Monoclinic Y3ScHf4Ag4 from first principles

This crystal was built from ScHfAg (Cmcm) by replacing 75% of the Sc by Y in an ordered pattern.

Structure relaxed by r2SCAN in a DFT program. Relaxed separately: the hybrid HSEsol, PBEsol and the machine-learned potential PET-MAD-S 1.6.

Computing times, on virtual CPUs of a shared AMD EPYC server
Method | k-points | One run
r2SCAN | 6×6×4 | 2.5 min on 2 CPUs
PBEsol | 6×6×4 | 2.9 min on 1 CPU
r2SCAN+SOC | 6×6×4 | 5.6 min on 6 CPUs
HSEsol | 6×6×4 | 2.1 min on 12 CPUs
PET-MAD-S 1.6 | n/a | under 1 s on 1 CPU
One run is the wall time to compute the 12-atom cell from scratch, at fixed geometry with those k-points, plus any analysis of its bands, orbitals and charges, which differs between methods.

HSEsol tends to make a metal's bands too wide and its moments too large, so a GGA is often nearer to measurement. HSEsol is HSE06's screened hybrid on PBEsol in place of PBE. The density of states is a broadened average over interpolated bands, and can be 20% or more from the value at the Fermi level itself.

Monoclinic, Cm (No. 8), with a = 6.705 Å, b = 10.142 Å, c = 8.154 Å, β = 101.9°
Y 4b (0.171, 0.2514, 0.184), 2a (0.580, 0, 0.818)
Sc 2a (0.077, 0, 0.810)
Ag 4b (0.337, 0.2497, 0.850), 2a (0.402, 0, 0.145), 2a (0.920, 0, 0.145)
Hf 4b (0.012, 0.2477, 0.549), 2a (0.739, 0, 0.457), 2a (0.240, 0, 0.459)

Method | Formation energy (eV/atom) | Volume per atom (Å³) | Bulk modulus (GPa) | Density of states within 0.4 eV of E_F (states/eV per atom)
r2SCAN | −0.111 | 22.61 | n/a | 0.78
HSEsol | n/a | 22.23 | n/a | 0.60
PBEsol | −0.135 | 21.75 | 84 | 0.85
PET-MAD-S 1.6 | −0.124 | 22.63 | 71 | n/a

It has no band gap in r2SCAN, and the states at the Fermi level are mainly Hf d and Y d. It has none in HSEsol either.

At 0 K, r2SCAN finds no imaginary vibration at the zone centre. Its r2SCAN energy of mixing from ScHfAg and YHfAg in the Cmcm structure is +9 meV/atom.